Relaxed structures: MnSiN2

Biaxial strain was applied to MnSiN2 in the (001) plane. Positive strain is tensile. The atoms and the rest of the lattice relaxed, so that the only stress is the imposed one.

MnSiN2 (Pna21), spin-polarized, relaxed in PBEsol:
{"group": "Pna2_1", "cell": {"a": 5.161, "b": 6.333, "c": 5.08}, "sites": [["Mn", "4a", 0.0779, 0.8698, 0.5092], ["N", "4a", 0.0572, 0.4043, 0.8483], ["N", "4a", 0.1027, 0.8482, 0.9114], ["Si", "4a", 0.0736, 0.3755, 0.5051]]}

MnSiN2 (Pna21), +1.2% biaxial strain in the (001) plane, spin-polarized, relaxed in PBEsol:
{"group": "Pna2_1", "cell": {"a": 5.223, "b": 6.409, "c": 5.033}, "sites": [["Mn", "4a", 0.0758, 0.126, 0.5052], ["N", "4a", 0.0564, 0.596, 0.8517], ["N", "4a", 0.1072, 0.1546, 0.9116], ["Si", "4a", 0.0713, 0.6248, 0.5054]]}

MnSiN2 (Pna21), +2.4% biaxial strain in the (001) plane, spin-polarized, relaxed in PBEsol:
{"group": "Pna2_1", "cell": {"a": 5.285, "b": 6.485, "c": 4.986}, "sites": [["Mn", "4a", 0.074, 0.1224, 0.5014], ["N", "4a", 0.0558, 0.5961, 0.855], ["N", "4a", 0.111, 0.157, 0.912], ["Si", "4a", 0.0693, 0.6251, 0.5055]]}

MnSiN2 (Pna21), +3.6% biaxial strain in the (001) plane, spin-polarized, relaxed in PBEsol:
{"group": "Pna2_1", "cell": {"a": 5.347, "b": 6.561, "c": 4.941}, "sites": [["Mn", "4a", 0.073, 0.1196, 0.4981], ["N", "4a", 0.0551, 0.596, 0.8579], ["N", "4a", 0.114, 0.1589, 0.9127], ["Si", "4a", 0.0678, 0.6254, 0.5053]]}

MnSiN2 (Pna21), +3.6% biaxial strain in the (001) plane, other dimensions held, spin-polarized, relaxed in PBEsol:
{"group": "Pna2_1", "cell": {"a": 5.347, "b": 6.561, "c": 5.081}, "sites": [["Mn", "4a", 0.0772, 0.8758, 0.5026], ["N", "4a", 0.0539, 0.4055, 0.852], ["N", "4a", 0.1117, 0.8426, 0.9139], ["Si", "4a", 0.069, 0.3748, 0.5056]]}
